Relaxed structures: Sn4S5Te3

The amount of Al in Sn4S5Te3 was varied, by putting it in place of one Sn atom (site 4 of 4) in cells of 24 and 12 atoms. In each cell the atoms and the lattice relaxed.

Sn4S5Te3 (Cm), relaxed in PBE+D3(BJ) (GPAW):
{"group": "Cm", "cell": {"a": 25.286, "b": 3.804, "c": 6.605, "beta": 103.17}, "sites": [["S", "2a", 0.1288, 0, 0.7879], ["S", "2a", 0.2449, 0, 0.2276], ["S", "2a", 0.3833, 0, 0.7361], ["S", "2a", 0.4994, 0.5, 0.005], ["S", "2a", 0.4998, 0, 0.5044], ["Sn", "2a", 0.1864, 0, 0.5076], ["Sn", "2a", 0.1868, 0.5, 0.0057], ["Sn", "2a", 0.4397, 0, 0.1162], ["Sn", "2a", 0.4415, 0.5, 0.6236], ["Te", "2a", 0.1105, 0.5, 0.2718], ["Te", "2a", 0.2642, 0.5, 0.7402], ["Te", "2a", 0.3646, 0.5, 0.224]]}

Sn4S5Te3 (Cm), relaxed in LDA (SIESTA):
{"group": "Cm", "cell": {"a": 24.798, "b": 3.811, "c": 6.628, "beta": 103.11}, "sites": [["S", "2a", 0.0014, 0, 0.0069], ["S", "2a", 0.0016, 0.5, 0.5057], ["S", "2a", 0.127, 0, 0.7858], ["S", "2a", 0.2459, 0, 0.2254], ["S", "2a", 0.3822, 0, 0.7368], ["Sn", "2a", 0.1862, 0.5, 0.003], ["Sn", "2a", 0.1862, 0, 0.5068], ["Sn", "2a", 0.4398, 0, 0.1169], ["Sn", "2a", 0.4422, 0.5, 0.6254], ["Te", "2a", 0.1092, 0.5, 0.2713], ["Te", "2a", 0.2654, 0.5, 0.7387], ["Te", "2a", 0.3631, 0.5, 0.2274]]}

Al substituting for Sn (site 4 of 4) in Sn4S5Te3 (Cm), 12.5% Al, relaxed in PBE+D3(BJ) (GPAW):
24
Lattice="0.0001 -7.4217 0.0002 6.5779 3.7108 0.0386 -2.786 -1.8556 12.4009" pbc="T T T"
S 6.527 -0.002 0.056
Te 1.221 -5.567 2.741
Te 1.205 -1.854 2.725
S 4.494 -3.703 3.215
S 4.49 -0.008 3.215
Sn -0.97 -5.566 4.633
Sn 2.329 -3.701 4.636
Sn -0.978 -1.855 4.62
Sn 2.33 -0.009 4.641
S 0.164 -7.425 6.079
S 0.163 -3.708 6.078
Te 3.409 -5.565 6.58
Te 3.412 -1.856 6.589
Te -0.554 -1.856 9.012
Te -0.496 -5.567 9.078
S 2.67 -3.81 9.615
S 2.672 0.098 9.616
Sn -1.743 -7.416 10.965
Al 1.685 -5.567 11.001
Sn -1.743 -3.717 10.967
Sn 1.597 -1.856 10.958
S 0.512 -7.322 12.312
S 0.512 -3.811 12.312
S 3.735 -5.565 12.415

Al substituting for Sn (site 4 of 4) in Sn4S5Te3 (Cm), 12.5% Al, relaxed in LDA (SIESTA):
24
Lattice="0.0001 -7.4232 0.0006 6.6127 3.7115 0.0362 -2.8035 -1.8566 12.1579" pbc="T T T"
S 6.541 -3.71 0.04
S 6.549 -0.001 0.074
Te 1.205 -1.857 2.638
Te 1.223 -5.568 2.657
S 4.543 -3.703 3.125
S 4.54 -0.01 3.126
Sn 2.364 -3.699 4.54
Sn -0.973 -1.856 4.543
Sn 2.364 -0.013 4.545
Sn -0.96 -5.568 4.556
S 0.189 -7.429 6.011
S 0.19 -3.706 6.009
Te 3.442 -5.566 6.499
Te 3.462 -1.857 6.513
Te -0.5 -5.567 8.836
Te -0.557 -1.858 8.789
S 2.636 -3.827 9.394
S 2.637 0.114 9.394
Sn -1.778 -7.418 10.718
Sn -1.779 -3.718 10.72
Al 1.692 -5.568 10.81
Sn 1.584 -1.856 10.757
S 0.495 -7.304 12.092
S 0.495 -3.832 12.093

Al substituting for Sn (site 4 of 4) in Sn4S5Te3 (Cm), 25% Al, relaxed in PBE+D3(BJ) (GPAW):
12
Lattice="0 -3.5805 0 -6.5842 0 -0.065 2.7394 -1.7902 -12.4902" pbc="T T T"
S 2.51 -1.79 -12.482
Te -2.589 -3.58 -9.849
S 0.742 -1.79 -9.283
Sn -4.705 -3.58 -7.864
Sn -1.399 -1.79 -7.877
S -3.52 -1.79 -6.405
Te -0.281 -3.58 -5.841
Te -4.32 -3.58 -3.478
S -1.235 -1.79 -2.807
Al -2.217 -3.58 -1.48
Sn -5.682 -1.79 -1.468
S -3.388 -1.79 -0.268

Al substituting for Sn (site 4 of 4) in Sn4S5Te3 (Cm), 25% Al, relaxed in LDA (SIESTA):
12
Lattice="0 -3.6368 0 -6.6129 0 -0.0694 2.7384 -1.8184 -12.0096" pbc="T T T"
S 2.525 -1.818 -11.998
Te -2.587 -3.637 -9.506
S 0.779 -1.818 -8.97
Sn -1.389 -1.818 -7.578
Sn -4.724 -3.637 -7.548
S -3.529 -1.818 -6.071
Te -0.292 -3.637 -5.544
Te -4.357 -3.637 -3.414
S -1.34 -1.818 -2.742
Sn -5.724 -1.818 -1.514
Al -2.225 -3.637 -1.376
S -3.407 -1.818 -0.226
